Computed properties of VSn3S7Te (R3m)

VSn3S7Te was modelled from TiSn3S7Te (R3m; itself made from SnS2 by substitution) by replacing Ti by V.

PBE: plane-wave DFT (VASP), gave the structure
SevenNet-0: machine-learned potential, relaxed for itself

Computing times, on virtual CPUs of a shared server
Method | k-points | One run
PBE (VASP) | 5×5×5 | 3.2 min on 8 CPUs
SevenNet-0 | n/a | under 1 s on 1 CPU
One run is the wall time to compute the 12-atom cell from scratch, at fixed geometry with those k-points, plus any analysis of its bands, orbitals and charges, which differs between methods.

The density of states is a broadened average over interpolated bands, and can be 20% or more from the value at the Fermi level itself. The formation energy's elemental references include the S8 molecule. The spins were started parallel, and another order may lie lower.

Trigonal, R3m (No. 160, hexagonal axes), with a = 7.690 Å, c = 17.306 Å
S 9b (0.1852, 0.3704, 0.2156), 9b (0.3650, 0.1825, 0.0379), 3a (0, 0, 0.8789)
V 3a (0, 0, 0.6285)
Sn 9b (0.5043, 0.0086, 0.1270)
Te 3a (0, 0, 0.3512)

Property | Method and value
Formation energy (eV/atom) | PBE gives −0.387, SevenNet-0 gives −0.461
Spin moment per atom (μB) | PBE gives 0.08
Volume per atom (Å³) | PBE gives 24.62, SevenNet-0 gives 24.23
Bulk modulus (GPa) | SevenNet-0 gives 32
Density of states within 0.4 eV of E_F (states/eV per atom) | PBE gives 0.47

It has no band gap in PBE, and the states at the Fermi level are mainly V d and S p.

At 0 K, SevenNet-0 finds no imaginary vibration at the zone centre.